Relaxed structures: Tl2Se3

In Tl2Se3, one Se atom in 18 (site 2 of 2) was replaced by S or As. All runs used one cell of 30 atoms, in which the atoms and the lattice relaxed.

Tl2Se3 (P-1), relaxed in PBEsol (VASP):
{"group": "P-1", "cell": {"a": 6.283, "b": 6.841, "c": 7.351, "alpha": 107.15, "beta": 90.11, "gamma": 117.28}, "sites": [["Se", "2i", 0.1577, 0.6303, 0.9332], ["Se", "2i", 0.3684, 0.0012, 0.2505], ["Se", "2i", 0.472, 0.6308, 0.4334], ["Tl", "2i", 0.0542, 0.7803, 0.5299], ["Tl", "2i", 0.2739, 0.2181, 0.9677]]}

Tl2Se3 (P-1), relaxed in vdW-DF3-opt1 (Quantum ESPRESSO):
{"group": "P-1", "cell": {"a": 6.312, "b": 6.901, "c": 7.365, "alpha": 107.27, "beta": 90.14, "gamma": 117.11}, "sites": [["Se", "2i", 0.1564, 0.629, 0.9321], ["Se", "2i", 0.367, 0.0013, 0.2506], ["Se", "2i", 0.472, 0.6297, 0.4325], ["Tl", "2i", 0.0535, 0.7791, 0.5296], ["Tl", "2i", 0.2743, 0.219, 0.9673]]}

Tl2Se3 (P-1), relaxed in r2SCAN (VASP) (doubtful: this method may have relaxed the cell to another structure than the given one):
{"group": "P-1", "cell": {"a": 6.463, "b": 6.828, "c": 7.855, "alpha": 107.65, "beta": 91.79, "gamma": 114.49}, "sites": [["Se", "2i", 0.1428, 0.6104, 0.9305], ["Se", "2i", 0.375, 0.0361, 0.2686], ["Se", "2i", 0.4788, 0.6404, 0.4466], ["Tl", "2i", 0.0362, 0.7473, 0.4612], ["Tl", "2i", 0.281, 0.1779, 0.9361]]}

S substituting for Se (site 2 of 2) in Tl2Se3 (P-1), 1 in 18, relaxed in PBEsol (VASP):
30
Lattice="3.5113 -3.1279 7.0094 -2.543 6.2573 6.9187 -6.0914 -9.4103 -0.0849" pbc="T T T"
Se -0.637 -2.291 1.776
Se -3.357 -4.083 2.898
Tl -5.947 -8.389 3.247
Tl -2.69 -7.287 3.811
Se -5.277 -5.244 3.801
Tl -2.67 -1.092 3.803
Se 0.798 -2.155 3.874
Se -1.927 2.292 5.216
Se -1.754 -3.97 5.284
Se -4.654 -8.447 6.378
Se 1.472 -5.266 6.389
Se -4.692 -2.134 6.454
Tl -7.264 -4.184 6.649
Tl -1.126 -7.233 6.875
Tl -1.134 -1.075 6.888
Tl -3.988 -5.214 7.056
Tl -3.989 1.037 7.116
S -0.359 -4.168 7.174
Tl 2.119 -2.1 7.274
Se -6.651 -0.983 7.306
Se -0.476 2.136 7.374
Se -3.204 -8.601 8.659
Se -3.306 -2.303 8.654
Se -5.914 -4.106 9.805
Se 0.13 -1.045 9.965
Tl -2.458 -5.199 10.125
Tl -2.427 0.967 10.146
Tl 0.839 2.101 10.663
Se -1.798 -2.19 10.879
Se -4.503 -3.989 12.109

S substituting for Se (site 2 of 2) in Tl2Se3 (P-1), 1 in 18, relaxed in vdW-DF3-opt1 (Quantum ESPRESSO):
30
Lattice="3.5577 -3.1408 7.0086 -2.5642 6.2888 6.9143 -6.1509 -9.4493 -0.0956" pbc="T T T"
Se -0.639 -2.292 1.782
Se -3.388 -4.107 2.894
Tl -5.998 -8.42 3.232
Tl -2.722 -7.321 3.776
Se -5.327 -5.263 3.801
Tl -2.711 -1.077 3.766
Se 0.815 -2.157 3.884
Se -1.939 2.296 5.218
Se -1.781 -3.995 5.292
Se -4.696 -8.476 6.356
Se 1.473 -5.28 6.397
Se -4.724 -2.146 6.409
Tl -7.318 -4.193 6.642
Tl -1.13 -7.271 6.84
Tl -1.133 -1.077 6.845
Tl -4.027 -5.242 7.072
Tl -4.027 1.043 7.125
S -0.369 -4.188 7.205
Tl 2.133 -2.107 7.27
Se -6.685 -0.994 7.287
Se -0.473 2.14 7.37
Se -3.308 -2.299 8.644
Se -3.216 -8.621 8.663
Se -5.967 -4.124 9.786
Se 0.143 -1.033 9.939
Tl -2.45 -5.222 10.122
Tl -2.432 0.982 10.157
Tl 0.851 2.117 10.667
Se -1.796 -2.182 10.861
Se -4.52 -4.009 12.106

As substituting for Se (site 2 of 2) in Tl2Se3 (P-1), 1 in 18, spin-polarized, relaxed in PBEsol (VASP):
30
Lattice="3.6287 -3.0416 6.9545 -2.5295 6.3674 6.9344 -6.147 -9.4016 -0.2727" pbc="T T T"
Se -0.63 -2.266 1.623
Se -3.4 -4.085 2.63
Tl -5.997 -8.39 2.992
Tl -2.757 -7.219 3.516
Se -5.327 -5.176 3.556
Tl -2.62 -1.196 3.744
Se 0.822 -2.134 3.961
Se -1.88 2.368 5.14
Se -1.585 -3.849 5.439
Se -4.658 -8.261 6.135
Tl -7.302 -4.002 6.298
Se 1.584 -5.231 6.441
Se -4.629 -2.071 6.434
Tl -1.067 -7.264 6.579
Tl -1.101 -0.786 6.779
Tl -3.987 -5.149 6.984
Tl -4.009 1.08 6.967
Tl 2.136 -1.842 7.204
Se -6.603 -0.952 7.246
Se -0.42 2.309 7.319
As -0.21 -3.893 7.375
Se -3.176 -8.446 8.443
Se -3.2 -2.162 8.582
Se -5.897 -4.001 9.759
Tl -2.272 -4.998 9.905
Se 0.259 -0.896 9.918
Tl -2.479 1.198 10.055
Tl 0.816 2.18 10.554
Se -1.661 -2.052 10.814
Se -4.47 -3.953 11.85

As substituting for Se (site 2 of 2) in Tl2Se3 (P-1), 1 in 18, spin-polarized, relaxed in r2SCAN (VASP) (doubtful):
30
Lattice="3.7743 -3.0848 7.2043 -2.7318 6.4433 7.2297 -6.5232 -9.5406 -0.2173" pbc="T T T"
Se -0.812 -2.089 1.586
Se -3.65 -4.134 2.648
Tl -6.382 -8.501 3.288
Tl -2.967 -7.297 3.535
Se -5.572 -5.116 3.621
Tl -2.689 -1.485 4.011
Se 0.867 -2.136 4.264
Se -1.954 2.331 5.427
Se -1.739 -4.216 5.712
Se -5.047 -8.262 6.329
Tl -7.798 -4.062 6.597
Tl -1.22 -7.65 6.813
Se 1.585 -5.199 6.794
Se -5.022 -2.141 6.877
Tl -4.322 1.102 6.993
Tl -1.145 -0.889 7.305
Tl 2.269 -1.707 7.44
Se -0.473 2.299 7.442
Tl -4.25 -5.349 7.49
As -0.37 -4.057 7.602
Se -6.996 -1.131 7.723
Se -3.337 -8.347 8.95
Se -3.554 -2.136 8.853
Se 0.162 -1.083 10.263
Tl -2.823 1.5 10.321
Se -6.458 -4.186 10.365
Tl -2.449 -4.735 10.487
Tl 0.719 1.888 10.968
Se -1.839 -1.82 11.294
Se -4.943 -4.124 12.251
